Relaxed structures: Co2NiSi6

The amount of Fe in Co2NiSi6 was varied, by putting it in place of one Co atom in cells of 36 and 18 atoms. In each cell the atoms and the lattice relaxed.

Fe substituting for Co in Co2NiSi6 (P-3m1), 12.5% Fe, relaxed in PBEsol (VASP):
{"group": "P3m1", "cell": {"a": 7.522, "c": 9.269}, "sites": [["Co", "1c", "2/3", "1/3", 0.1669], ["Co", "3d", 0.1671, 0.3342, 0.1688], ["Co", "3d", 0.5, 0, 0.8323], ["Fe", "1a", 0, 0, 0.8317], ["Ni", "1b", "1/3", "2/3", 0.5008], ["Ni", "3d", 0.3344, 0.1672, 0.4989], ["Si", "1a", 0, 0, 0.0804], ["Si", "1a", 0, 0, 0.5873], ["Si", "1b", "1/3", "2/3", 0.2462], ["Si", "1b", "1/3", "2/3", 0.7557], ["Si", "1c", "2/3", "1/3", 0.4114], ["Si", "1c", "2/3", "1/3", 0.9181], ["Si", "3d", 0.0004, 0.5002, 0.0809], ["Si", "3d", 0.166, 0.332, 0.9193], ["Si", "3d", 0.1666, 0.3332, 0.4133], ["Si", "3d", 0.3323, 0.1661, 0.7546], ["Si", "3d", 0.3333, 0.1667, 0.2445], ["Si", "3d", 0.5002, 0.0005, 0.5878]]}

Fe substituting for Co in Co2NiSi6 (P-3m1), 25% Fe, relaxed in PBEsol (VASP):
18
Lattice="3.7631 0 0 -1.8815 3.2589 0 0 0 18.5438" pbc="T T T"
Si 0 2.173 0.751
Co 1.882 1.086 1.549
Si 0 0 2.259
Si 1.882 1.086 3.825
Ni 0 0 4.603
Si 0 2.173 5.44
Si 0 0 6.997
Fe 0 2.173 7.71
Si 1.882 1.086 8.531
Si 0 2.173 10.02
Co 1.882 1.086 10.857
Si 0 0 11.547
Si 1.882 1.086 13.112
Ni 0 0 13.918
Si 0 2.173 14.721
Si 0 0 16.276
Co 0 2.173 16.989
Si 1.882 1.086 17.79
